Relaxed structures: Sr2Pt4Zn3Ga

One point defect at a time was put into Sr2Pt4Zn3Ga: Ga-on-Zn antisite (4-fold site); Pt-on-Zn antisite (5-fold site); Pt vacancy (site 1 of 3). The perfect cell has 30 atoms. Its lattice was held, and the atoms relaxed.

Sr2Pt4Zn3Ga (P-4m2), relaxed in r2SCAN:
{"group": "P-4m2", "cell": {"a": 4.294, "c": 10.542}, "sites": [["Ga", "1d", 0, 0, 0.5], ["Pt", "1a", 0, 0, 0], ["Pt", "1b", 0.5, 0.5, 0], ["Pt", "2g", 0, 0.5, 0.3711], ["Sr", "2g", 0, 0.5, 0.7576], ["Zn", "1c", 0.5, 0.5, 0.5], ["Zn", "2g", 0, 0.5, 0.1305]]}

Sr2Pt4Zn3Ga (P-4m2), relaxed in PBEsol:
{"group": "P-4m2", "cell": {"a": 4.232, "c": 10.622}, "sites": [["Ga", "1d", 0, 0, 0.5], ["Pt", "1a", 0, 0, 0], ["Pt", "1b", 0.5, 0.5, 0], ["Pt", "2g", 0, 0.5, 0.3691], ["Sr", "2g", 0, 0.5, 0.758], ["Zn", "1c", 0.5, 0.5, 0.5], ["Zn", "2g", 0, 0.5, 0.1319]]}

A neutral Ga-on-Zn antisite (4-fold site) in Sr2Pt4Zn3Ga (P-4m2), 30-atom cell, relaxed in r2SCAN:
{"group": "C222", "cell": {"a": 6.072, "b": 18.217, "c": 10.542}, "sites": [["Ga", "2c", 0, 0.5, 0.5], ["Ga", "2d", 0, 0, 0.5], ["Ga", "4h", 0, 0.3314, 0.5], ["Pt", "2a", 0, 0, 0], ["Pt", "2b", 0, 0.5, 0], ["Pt", "4g", 0, 0.1658, 0], ["Pt", "4g", 0, 0.3342, 0], ["Pt", "4k", 0.25, 0.25, 0.3697], ["Pt", "8l", 0.246, 0.4174, 0.6274], ["Sr", "4k", 0.25, 0.25, 0.759], ["Sr", "8l", 0.2488, 0.0838, 0.2419], ["Zn", "4h", 0, 0.1665, 0.5], ["Zn", "4k", 0.25, 0.25, 0.1287], ["Zn", "8l", 0.2497, 0.417, 0.8684]]}

A neutral Ga-on-Zn antisite (4-fold site) in Sr2Pt4Zn3Ga (P-4m2), 30-atom cell, relaxed in PBEsol:
{"group": "C222", "cell": {"a": 5.984, "b": 17.953, "c": 10.622}, "sites": [["Ga", "2c", 0, 0.5, 0.5], ["Ga", "2d", 0, 0, 0.5], ["Ga", "4h", 0, 0.3314, 0.5], ["Pt", "2a", 0, 0, 0], ["Pt", "2b", 0, 0.5, 0], ["Pt", "4g", 0, 0.1659, 0], ["Pt", "4g", 0, 0.334, 0], ["Pt", "4k", 0.25, 0.25, 0.3679], ["Pt", "8l", 0.246, 0.4174, 0.6294], ["Sr", "4k", 0.25, 0.25, 0.7593], ["Sr", "8l", 0.2488, 0.0838, 0.2412], ["Zn", "4h", 0, 0.1665, 0.5], ["Zn", "4k", 0.25, 0.25, 0.1305], ["Zn", "8l", 0.2495, 0.4169, 0.8672]]}

A neutral Pt-on-Zn antisite (5-fold site) in Sr2Pt4Zn3Ga (P-4m2), 30-atom cell, relaxed in r2SCAN:
30
Lattice="4.2937 4.2937 0 -8.5874 4.2937 0 0 0 10.5416" pbc="T T T"
Pt -0.002 0.081 0.045
Pt -2.069 2.144 0.044
Pt 2.069 2.149 0.044
Pt 0.002 4.213 0.045
Pt -4.294 4.294 0.019
Pt -2.147 6.441 0.022
Zn -6.447 4.302 1.393
Zn -2.14 4.285 1.393
Zn 2.147 4.294 1.405
Sr -4.295 2.148 2.501
Sr -4.292 6.44 2.501
Sr 0 2.147 2.616
Pt -6.401 4.259 3.92
Pt -2.187 4.329 3.92
Pt 2.147 4.294 3.94
Zn -2.257 2.17 5.235
Ga -0.028 4.391 5.227
Zn -6.33 6.417 5.235
Ga -4.266 8.49 5.227
Ga -4.294 4.294 5.319
Zn -2.147 6.441 5.31
Pt 0 2.147 6.306
Pt -4.319 2.163 6.705
Pt -4.268 6.424 6.705
Sr -6.474 4.332 8.041
Sr -2.113 4.255 8.041
Sr 2.147 4.294 8.004
Pt 0 2.147 8.816
Zn 0.035 6.403 9.261
Zn -4.329 6.479 9.261

A neutral Pt-on-Zn antisite (5-fold site) in Sr2Pt4Zn3Ga (P-4m2), 30-atom cell, relaxed in PBEsol:
30
Lattice="4.2316 4.2316 0 -8.4632 4.2316 0 0 0 10.6219" pbc="T T T"
Pt 0.003 0.072 0.037
Pt -2.046 2.117 0.036
Pt 2.046 2.115 0.036
Pt -4.232 4.232 0.021
Pt -0.003 4.159 0.037
Pt -2.116 6.347 0.024
Zn -6.353 4.24 1.421
Zn -2.111 4.224 1.421
Zn 2.116 4.232 1.422
Sr -4.23 6.348 2.521
Sr -0.002 6.347 2.521
Sr 0 2.116 2.63
Pt -6.309 4.2 3.929
Pt 2.116 4.232 3.942
Pt -2.154 4.264 3.929
Zn -2.22 2.136 5.277
Ga -0.025 4.325 5.271
Zn -6.243 6.327 5.277
Zn -2.116 6.347 5.347
Ga -4.207 8.37 5.271
Ga -4.232 4.232 5.357
Pt 0 2.116 6.403
Pt -4.258 2.134 6.771
Pt -4.205 6.329 6.771
Sr -2.085 4.197 8.103
Sr 2.116 4.232 8.069
Sr -6.378 4.266 8.103
Pt 0 2.116 8.9
Zn 0.029 6.315 9.306
Zn -4.261 6.38 9.306

A neutral Pt vacancy (site 1 of 3) in Sr2Pt4Zn3Ga (P-4m2), 30-atom cell, relaxed in r2SCAN:
{"group": "C222", "cell": {"a": 6.072, "b": 18.217, "c": 10.542}, "sites": [["Ga", "2d", 0, 0, 0.5], ["Ga", "4h", 0, 0.3381, 0.5], ["Pt", "2b", 0, 0.5, 0], ["Pt", "4g", 0, 0.1733, 0], ["Pt", "4g", 0, 0.3328, 0], ["Pt", "4k", 0.25, 0.25, 0.3786], ["Pt", "8l", 0.2466, 0.0806, 0.6363], ["Sr", "4k", 0.25, 0.25, 0.7523], ["Sr", "8l", 0.2427, 0.4167, 0.238], ["Zn", "2c", 0, 0.5, 0.5], ["Zn", "4h", 0, 0.1627, 0.5], ["Zn", "4k", 0.25, 0.25, 0.1385], ["Zn", "8l", 0.2362, 0.0832, 0.8815]]}

A neutral Pt vacancy (site 1 of 3) in Sr2Pt4Zn3Ga (P-4m2), 30-atom cell, relaxed in PBEsol:
{"group": "C222", "cell": {"a": 5.984, "b": 17.953, "c": 10.622}, "sites": [["Ga", "2d", 0, 0, 0.5], ["Ga", "4h", 0, 0.3385, 0.5], ["Pt", "2b", 0, 0.5, 0], ["Pt", "4g", 0, 0.1743, 0], ["Pt", "4g", 0, 0.3338, 0], ["Pt", "4k", 0.25, 0.25, 0.3769], ["Pt", "8l", 0.2459, 0.0804, 0.6388], ["Sr", "4k", 0.25, 0.25, 0.7528], ["Sr", "8l", 0.2401, 0.4164, 0.2382], ["Zn", "2c", 0, 0.5, 0.5], ["Zn", "4h", 0, 0.1625, 0.5], ["Zn", "4k", 0.25, 0.25, 0.1401], ["Zn", "8l", 0.2316, 0.0822, 0.8811]]}
